Relaxed structures: SrCa5S6

In SrCa5S6, one S atom in 18 (site 1 of 2) was replaced by Se, Sb or Bi. All runs used one cell of 36 atoms, in which the atoms and the lattice relaxed.

SrCa5S6 (C2/m), relaxed in HSE06:
{"group": "C2/m", "cell": {"a": 7.053, "b": 12.217, "c": 7.051, "beta": 109.49}, "sites": [["Ca", "2d", 0, 0.5, 0.5], ["Ca", "4g", 0, 0.3331, 0], ["Ca", "4h", 0, 0.1664, 0.5], ["S", "4i", 0.2442, 0.5, 0.2552], ["S", "8j", 0.2448, 0.3295, 0.7462], ["Sr", "2a", 0, 0, 0]]}

SrCa5S6 (C2/m), relaxed in r2SCAN+D3(BJ):
{"group": "C2/m", "cell": {"a": 7.009, "b": 12.142, "c": 7.008, "beta": 109.49}, "sites": [["Ca", "2d", 0, 0.5, 0.5], ["Ca", "4g", 0, 0.3331, 0], ["Ca", "4h", 0, 0.1661, 0.5], ["S", "4i", 0.2438, 0.5, 0.2552], ["S", "8j", 0.2445, 0.3293, 0.7459], ["Sr", "2a", 0, 0, 0]]}

Se substituting for S (site 1 of 2) in SrCa5S6 (C2/m), 1 in 18, relaxed in HSE06:
36
Lattice="-1.1761 -6.123 -6.6629 -1.1761 6.123 -6.6629 9.4308 0 -6.6672" pbc="T T T"
Sr 7.078 0 -19.99
S 7.048 -4.042 -15.02
S 0.062 0 -15.023
Se 7.133 0 -15.03
S 7.048 4.042 -15.02
Sr 4.679 0 -13.31
S 2.389 -4.035 -11.638
S 5.916 -2.082 -11.642
S 2.308 0 -11.628
S 5.916 2.082 -11.642
S 2.389 4.035 -11.638
Ca 0.006 -4.086 -9.989
Ca 7.05 -4.052 -10.02
Ca 3.538 -2.043 -9.993
Ca 0.048 0 -10.019
Ca 7.076 0 -9.997
Ca 3.538 2.043 -9.993
Ca 0.006 4.086 -9.989
Ca 7.05 4.052 -10.02
S 4.682 -4.033 -8.357
S 1.162 -2.091 -8.354
S 4.767 0 -8.37
S 1.162 2.091 -8.354
S 4.682 4.033 -8.357
Ca 2.36 -4.074 -6.67
Ca 5.892 -2.042 -6.672
Sr 2.358 0 -6.662
Ca 5.892 2.042 -6.672
Ca 2.36 4.074 -6.67
Ca -1.155 -2.077 -6.634
Ca -1.155 2.077 -6.634
S 0.039 -4.038 -4.971
S -0.045 0 -4.953
S 7.013 0 -4.974
S 0.039 4.038 -4.971
Ca 4.715 0 -3.337

Se substituting for S (site 1 of 2) in SrCa5S6 (C2/m), 1 in 18, relaxed in PBEsol:
36
Lattice="-1.1624 -6.0538 -6.5875 -1.1624 6.0538 -6.5875 9.324 0 -6.5924" pbc="T T T"
Sr 6.999 0 -19.764
S 6.968 -3.995 -14.853
S 0.063 0 -14.852
Se 7.055 0 -14.86
S 6.968 3.995 -14.853
Sr 4.627 0 -13.162
S 2.364 -3.988 -11.504
S -1.122 -2.061 -11.498
S 5.85 -2.059 -11.51
S 2.281 0 -11.498
S -1.122 2.061 -11.498
S 5.85 2.059 -11.51
S 2.364 3.988 -11.504
Ca 6.971 -4.01 -9.908
Ca 3.498 -2.015 -9.881
Ca 0.049 0 -9.904
Ca 6.996 0 -9.885
Ca 3.498 2.015 -9.881
Ca 6.971 4.01 -9.908
S 4.629 -3.986 -8.266
S 1.148 -2.069 -8.261
S 4.715 0 -8.275
S 1.148 2.069 -8.261
S 4.629 3.986 -8.266
Ca 2.334 -4.028 -6.593
Ca -1.141 -2.054 -6.558
Ca 5.826 -2.02 -6.597
Sr 2.332 0 -6.587
Ca 5.826 2.02 -6.597
Ca -1.141 2.054 -6.558
Ca 2.334 4.028 -6.593
S -0.047 0 -4.898
S 6.932 0 -4.919
Ca 1.169 -2.01 -3.289
Ca 4.661 0 -3.299
Ca 1.169 2.01 -3.289

Se substituting for S (site 1 of 2) in SrCa5S6 (C2/m), 1 in 18, relaxed in r2SCAN:
36
Lattice="-1.1759 -6.1224 -6.6621 -1.1759 6.1224 -6.6621 9.4298 0 -6.6666" pbc="T T T"
Sr 7.077 0 -19.988
S 7.047 -4.04 -15.02
S 0.064 0 -15.022
Se 7.134 0 -15.029
S 7.047 4.04 -15.02
Sr 4.68 0 -13.309
S 2.39 -4.033 -11.635
S 5.917 -2.084 -11.64
S 2.306 0 -11.626
S 5.917 2.084 -11.64
S 2.39 4.033 -11.635
Ca 7.051 -4.054 -10.019
Ca 3.537 -2.041 -9.992
Ca 0.047 0 -10.017
Ca 7.076 0 -9.997
Ca 3.537 2.041 -9.992
Ca 7.051 4.054 -10.019
S 4.681 -4.031 -8.358
S 1.161 -2.093 -8.354
S 4.769 0 -8.37
S 1.161 2.093 -8.354
S 4.681 4.031 -8.358
Ca 2.36 -4.074 -6.668
Ca 5.892 -2.042 -6.671
Sr 2.358 0 -6.662
Ca 5.892 2.042 -6.671
Ca 2.36 4.074 -6.668
Ca -1.155 -2.076 -6.634
Ca -1.155 2.076 -6.634
S 0.04 -4.036 -4.969
S -0.047 0 -4.952
S 7.01 0 -4.973
S 0.04 4.036 -4.969
Ca 1.182 -2.036 -3.326
Ca 4.714 0 -3.336
Ca 1.182 2.036 -3.326

Se substituting for S (site 1 of 2) in SrCa5S6 (C2/m), 1 in 18, relaxed in r2SCAN+D3(BJ):
36
Lattice="-1.1686 -6.085 -6.6215 -1.1686 6.085 -6.6215 9.3723 0 -6.6261" pbc="T T T"
S 7.004 -4.015 -14.929
S 0.064 0 -14.93
Se 7.091 0 -14.937
S 7.004 4.015 -14.929
Sr -2.338 0 -13.24
Sr 4.651 0 -13.229
S 2.376 -4.008 -11.563
S -1.129 -2.073 -11.558
S 5.881 -2.07 -11.569
S 2.292 0 -11.556
S -1.129 2.073 -11.558
S 5.881 2.07 -11.569
S 2.376 4.008 -11.563
Ca 7.008 -4.031 -9.958
Ca 0.047 0 -9.955
Ca 7.008 4.031 -9.958
Ca 3.516 -2.026 -9.932
Ca 7.032 0 -9.936
Ca 3.516 2.026 -9.932
S 4.653 -4.006 -8.309
S 1.154 -2.08 -8.304
S 4.74 0 -8.319
S 1.154 2.08 -8.304
S 4.653 4.006 -8.309
Ca 2.346 -4.049 -6.627
Ca -1.148 -2.064 -6.593
Ca 5.856 -2.03 -6.63
Sr 2.344 0 -6.621
Ca 5.856 2.03 -6.63
Ca -1.148 2.064 -6.593
Ca 2.346 4.049 -6.627
S -0.047 0 -4.922
S 6.967 0 -4.943
Ca 1.175 -2.021 -3.306
Ca 4.685 0 -3.316
Ca 1.175 2.021 -3.306

Sb substituting for S (site 1 of 2) in SrCa5S6 (C2/m), 1 in 18, spin-polarized, relaxed in HSE06:
36
Lattice="-1.1941 -6.1672 -6.6581 -1.1941 6.1672 -6.6581 9.5227 0 -6.6533" pbc="T T T"
Sr 7.124 0 -19.938
S 0.05 0 -14.99
Sb 7.193 0 -15.021
Sr 4.617 0 -13.3
S 5.956 -2.067 -11.672
S 5.956 2.067 -11.672
S 2.402 -4.061 -11.627
S -1.144 -2.07 -11.579
S 2.333 0 -11.622
S -1.144 2.07 -11.579
S 2.402 4.061 -11.627
Ca -0.003 -4.123 -9.963
Ca 7.034 -3.994 -10.025
Ca 3.569 -2.065 -9.984
Ca 0.175 0 -10.011
Ca 7.151 0 -9.997
Ca 3.569 2.065 -9.984
Ca 7.034 3.994 -10.025
Ca -0.003 4.123 -9.963
S 4.689 -4.045 -8.35
S 4.801 0 -8.38
S 4.689 4.045 -8.35
S 1.206 -2.126 -8.341
S 8.301 -2.055 -8.343
S 1.206 2.126 -8.341
S 8.301 2.055 -8.343
Ca 2.377 -4.096 -6.663
Ca 5.944 -2.046 -6.677
Ca 5.944 2.046 -6.677
Ca 2.377 4.096 -6.663
Ca -1.105 -2.176 -6.598
Sr 2.381 0 -6.649
Ca -1.105 2.176 -6.598
S 7.051 0 -4.979
S -0.029 0 -4.936
Ca 4.749 0 -3.338

Sb substituting for S (site 1 of 2) in SrCa5S6 (C2/m), 1 in 18, spin-polarized, relaxed in PBEsol:
36
Lattice="-1.1789 -6.0755 -6.605 -1.1789 6.0755 -6.605 9.4016 0 -6.6001" pbc="T T T"
Sr 7.034 0 -19.787
S 0.05 0 -14.872
Sb 7.111 0 -14.898
Sr 4.57 0 -13.18
S 5.882 -2.044 -11.565
S 5.882 2.044 -11.565
S 2.373 -3.997 -11.532
S -1.131 -2.051 -11.498
S 2.298 0 -11.529
S -1.131 2.051 -11.498
S 2.373 3.997 -11.532
Ca 6.949 -3.963 -9.967
Ca 6.949 3.963 -9.967
Ca 0.001 -4.058 -9.88
Ca 3.522 -2.029 -9.902
Ca 0.147 0 -9.948
Ca 7.057 0 -9.913
Ca 3.522 2.029 -9.902
Ca 0.001 4.058 -9.88
S 4.634 -3.991 -8.289
S 1.183 -2.089 -8.275
S 8.196 -2.057 -8.278
S 4.746 0 -8.309
S 1.183 2.089 -8.275
S 8.196 2.057 -8.278
S 4.634 3.991 -8.289
Ca 2.347 -4.036 -6.611
Ca 5.867 -2.026 -6.628
Sr 2.352 0 -6.596
Ca 5.867 2.026 -6.628
Ca 2.347 4.036 -6.611
Ca -1.092 -2.12 -6.524
Ca -1.092 2.12 -6.524
S 6.957 0 -4.952
S -0.025 0 -4.881
Ca 4.689 0 -3.311

Sb substituting for S (site 1 of 2) in SrCa5S6 (C2/m), 1 in 18, spin-polarized, relaxed in r2SCAN:
36
Lattice="-1.1947 -6.1654 -6.6598 -1.1947 6.1654 -6.6598 9.5155 0 -6.6528" pbc="T T T"
Sr 7.116 0 -19.942
S 0.049 0 -14.994
Sb 7.187 0 -15.021
Sr 4.616 0 -13.301
S 5.951 -2.069 -11.671
S 5.951 2.069 -11.671
S 2.399 -4.058 -11.628
S -1.144 -2.072 -11.581
S 2.326 0 -11.623
S -1.144 2.072 -11.581
S 2.399 4.058 -11.628
Ca -0.004 -4.123 -9.965
Ca 7.031 -3.998 -10.028
Ca 3.565 -2.063 -9.986
Ca 0.165 0 -10.014
Ca 7.145 0 -9.996
Ca 3.565 2.063 -9.986
Ca 7.031 3.998 -10.028
Ca -0.004 4.123 -9.965
S 4.685 -4.043 -8.353
S 4.798 0 -8.381
S 4.685 4.043 -8.353
S 1.201 -2.126 -8.344
S 8.293 -2.057 -8.345
S 1.201 2.126 -8.344
S 8.293 2.057 -8.345
Ca 2.374 -4.095 -6.664
Ca 5.939 -2.046 -6.678
Ca 5.939 2.046 -6.678
Ca 2.374 4.095 -6.664
Ca -1.108 -2.172 -6.598
Sr 2.379 0 -6.65
Ca -1.108 2.172 -6.598
S 7.043 0 -4.981
S -0.03 0 -4.933
Ca 4.746 0 -3.338

Sb substituting for S (site 1 of 2) in SrCa5S6 (C2/m), 1 in 18, spin-polarized, relaxed in r2SCAN+D3(BJ):
36
Lattice="-1.1875 -6.1278 -6.619 -1.1875 6.1278 -6.619 9.4568 0 -6.6117" pbc="T T T"
Sr 7.072 0 -19.82
S 0.048 0 -14.901
Sb 7.146 0 -14.928
Sr 4.588 0 -13.224
S 2.384 -4.033 -11.556
S 5.914 -2.055 -11.601
S 2.312 0 -11.552
S 5.914 2.055 -11.601
S 2.384 4.033 -11.556
S -1.138 -2.057 -11.506
S -1.138 2.057 -11.506
Ca 6.989 -3.977 -9.97
Ca 0.163 0 -9.95
Ca 6.989 3.977 -9.97
Ca -0.005 -4.099 -9.903
Ca 3.542 -2.047 -9.926
Ca 7.099 0 -9.935
Ca 3.542 2.047 -9.926
Ca -0.005 4.099 -9.903
S 4.655 -4.018 -8.303
S 1.193 -2.114 -8.293
S 8.242 -2.047 -8.294
S 4.769 0 -8.329
S 8.242 2.047 -8.294
S 1.193 2.114 -8.293
S 4.655 4.018 -8.303
Ca 2.359 -4.071 -6.62
Ca -1.102 -2.159 -6.555
Ca 5.902 -2.035 -6.638
Sr 2.363 0 -6.609
Ca 5.902 2.035 -6.638
Ca -1.102 2.159 -6.555
Ca 2.359 4.071 -6.62
S -0.032 0 -4.904
S 7.001 0 -4.949
Ca 4.716 0 -3.317

Bi substituting for S (site 1 of 2) in SrCa5S6 (C2/m), 1 in 18, spin-polarized, relaxed in HSE06:
36
Lattice="-1.195 -6.1745 -6.664 -1.195 6.1745 -6.664 9.5367 0 -6.6604" pbc="T T T"
Sr 7.136 0 -19.955
S 0.053 0 -15.002
Bi 7.206 0 -15.036
Sr 4.61 0 -13.31
S 5.962 -2.066 -11.687
S 5.962 2.066 -11.687
S 2.406 -4.066 -11.638
S -1.14 -2.069 -11.586
S 2.339 0 -11.634
S -1.14 2.069 -11.586
S 2.406 4.066 -11.638
Ca -0.001 -4.128 -9.969
Ca 7.032 -3.983 -10.043
Ca 3.574 -2.069 -9.993
Ca 0.193 0 -10.025
Ca 7.163 0 -10.007
Ca 3.574 2.069 -9.993
Ca 7.032 3.983 -10.043
Ca -0.001 4.128 -9.969
S 4.693 -4.048 -8.359
S 8.313 -2.053 -8.351
S 4.807 0 -8.39
S 8.313 2.053 -8.351
S 4.693 4.048 -8.359
S 1.213 -2.131 -8.348
S 1.213 2.131 -8.348
Ca 2.381 -4.099 -6.671
Ca 5.952 -2.047 -6.686
Sr 2.385 0 -6.654
Ca 5.952 2.047 -6.686
Ca 2.381 4.099 -6.671
Ca -1.095 -2.193 -6.593
Ca -1.095 2.193 -6.593
S 7.058 0 -4.988
S -0.026 0 -4.937
Ca 4.755 0 -3.343

Bi substituting for S (site 1 of 2) in SrCa5S6 (C2/m), 1 in 18, spin-polarized, relaxed in PBEsol:
36
Lattice="-1.1834 -6.0797 -6.6086 -1.1834 6.0797 -6.6086 9.4224 0 -6.601" pbc="T T T"
Sr 7.043 0 -19.791
S 0.045 0 -14.875
Bi 7.126 0 -14.906
Sr 4.558 0 -13.185
S 5.891 -2.039 -11.579
S 5.891 2.039 -11.579
S 2.375 -3.999 -11.538
S -1.135 -2.047 -11.495
S 2.303 0 -11.535
S -1.135 2.047 -11.495
S 2.375 3.999 -11.538
Ca 6.943 -3.951 -9.98
Ca 0.17 0 -9.956
Ca 6.943 3.951 -9.98
Ca 0 -4.06 -9.88
Ca 3.527 -2.031 -9.906
Ca 7.074 0 -9.918
Ca 3.527 2.031 -9.906
Ca 0 4.06 -9.88
S 4.637 -3.991 -8.294
S 1.191 -2.093 -8.277
S 8.213 -2.058 -8.28
S 4.754 0 -8.316
S 1.191 2.093 -8.277
S 8.213 2.058 -8.28
S 4.637 3.991 -8.294
Ca 2.35 -4.038 -6.614
Ca 5.878 -2.027 -6.634
Sr 2.358 0 -6.597
Ca 5.878 2.027 -6.634
Ca 2.35 4.038 -6.614
Ca -1.079 -2.135 -6.515
Ca -1.079 2.135 -6.515
S 6.965 0 -4.959
S -0.02 0 -4.877
Ca 4.696 0 -3.313

Bi substituting for S (site 1 of 2) in SrCa5S6 (C2/m), 1 in 18, spin-polarized, relaxed in r2SCAN:
36
Lattice="-1.1954 -6.1728 -6.6648 -1.1954 6.1728 -6.6648 9.5292 0 -6.6592" pbc="T T T"
Sr 7.128 0 -19.956
S 0.052 0 -15.004
Bi 7.201 0 -15.035
Sr 4.609 0 -13.309
S 5.958 -2.067 -11.685
S 5.958 2.067 -11.685
S 2.403 -4.063 -11.638
S -1.14 -2.071 -11.587
S 2.332 0 -11.633
S -1.14 2.071 -11.587
S 2.403 4.063 -11.638
Ca -0.002 -4.128 -9.97
Ca 7.029 -3.987 -10.044
Ca 3.57 -2.066 -9.993
Ca 0.184 0 -10.026
Ca 7.156 0 -10.005
Ca 3.57 2.066 -9.993
Ca 7.029 3.987 -10.044
Ca -0.002 4.128 -9.97
S 4.689 -4.046 -8.361
S 8.305 -2.056 -8.352
S 4.804 0 -8.391
S 8.305 2.056 -8.352
S 4.689 4.046 -8.361
S 1.208 -2.131 -8.349
S 1.208 2.131 -8.349
Ca 2.379 -4.099 -6.67
Ca 5.947 -2.048 -6.687
Sr 2.382 0 -6.655
Ca 5.947 2.048 -6.687
Ca 2.379 4.099 -6.67
Ca -1.098 -2.189 -6.593
Ca -1.098 2.189 -6.593
S 7.05 0 -4.989
S -0.028 0 -4.934
Ca 4.752 0 -3.343

Bi substituting for S (site 1 of 2) in SrCa5S6 (C2/m), 1 in 18, spin-polarized, relaxed in r2SCAN+D3(BJ):
36
Lattice="-1.1889 -6.1343 -6.624 -1.1889 6.1343 -6.624 9.4707 0 -6.6172" pbc="T T T"
Sr 7.083 0 -19.834
S 0.05 0 -14.91
Bi 7.158 0 -14.94
Sr 4.58 0 -13.232
S 2.388 -4.037 -11.565
S 5.92 -2.053 -11.615
S 2.317 0 -11.562
S 5.92 2.053 -11.615
S 2.388 4.037 -11.565
S -1.135 -2.056 -11.511
S -1.135 2.056 -11.511
Ca 6.986 -3.966 -9.985
Ca 0.181 0 -9.961
Ca 6.986 3.966 -9.985
Ca -0.003 -4.104 -9.908
Ca 3.547 -2.05 -9.934
Ca 7.11 0 -9.944
Ca 3.547 2.05 -9.934
Ca -0.003 4.104 -9.908
S 4.658 -4.02 -8.311
S 1.2 -2.119 -8.298
S 8.254 -2.046 -8.301
S 4.776 0 -8.338
S 8.254 2.046 -8.301
S 1.2 2.119 -8.298
S 4.658 4.02 -8.311
Ca 2.363 -4.074 -6.626
Ca 5.91 -2.036 -6.646
Sr 2.367 0 -6.614
Ca 5.91 2.036 -6.646
Ca 2.363 4.074 -6.626
Ca -1.092 -2.176 -6.55
Ca -1.092 2.176 -6.55
S 7.008 0 -4.957
S -0.029 0 -4.904
Ca 4.721 0 -3.321
